Crystal record: EuPd2PAs (P4mm)

This crystal was derived from SrPd2PAs (P4mm; itself made from BaPd2As2 by substitution) by replacing Sr by Eu.

Method
VASP relaxed the cell in PBE, with PBE PAW potentials (P, As, Pd, Eu), a 500 eV cutoff, Gaussian smearing of 0.1 eV. A copy was also relaxed with the machine-learned potential SevenNet-l3i5.

Computing times, on virtual CPUs of a shared server
Method | k-points | One run
PBE (VASP) | 9×9×7 | 2.1 min on 4 CPUs
SevenNet-l3i5 | n/a | under 1 s on 1 CPU
One run is the wall time to compute the 5-atom cell from scratch, at fixed geometry with those k-points, plus any analysis of its bands, orbitals and charges, which differs between methods.

The density of states is a broadened average over interpolated bands, and can be 20% or more from the value at the Fermi level itself. The orbitals' densities at the program's own Fermi level add up to more than the PBE density of states. Two such values in three are over 10% too low, and some by half. The formation energy's elemental references include orthorhombic P. PBE: Without U the 4f levels lie too near the Fermi level. The spins were started parallel, and another order may lie lower.

Structure
data_EuPd2PAs
_symmetry_space_group_name_H-M 'P4mm'
_symmetry_Int_Tables_number 99
_cell_length_a 4.181
_cell_length_b 4.181
_cell_length_c 5.362
_cell_angle_alpha 90
_cell_angle_beta 90
_cell_angle_gamma 90
loop_
_atom_site_label
_atom_site_fract_x
_atom_site_fract_y
_atom_site_fract_z
P1 0.5 0.5 0.7544
As1 0.5 0.5 0.2151
Eu1 0 0 0.9955
Pd1 0 0.5 0.5175

Stability
At 0 K, SevenNet-l3i5 finds no imaginary vibration in a supercell of 40 atoms.

Properties
Formation energy (eV/atom): PBE gives −0.831, SevenNet-l3i5 gives −0.860
Spin moment per atom (μB): PBE gives 1.36
Volume per atom (Å³): PBE gives 18.74, SevenNet-l3i5 gives 18.71
Bulk modulus (GPa): SevenNet-l3i5 gives 105
Density of states at E_F (states/eV per atom): PBE gives 0.89

It has no band gap in PBE, and the states at the Fermi level are mainly Eu f.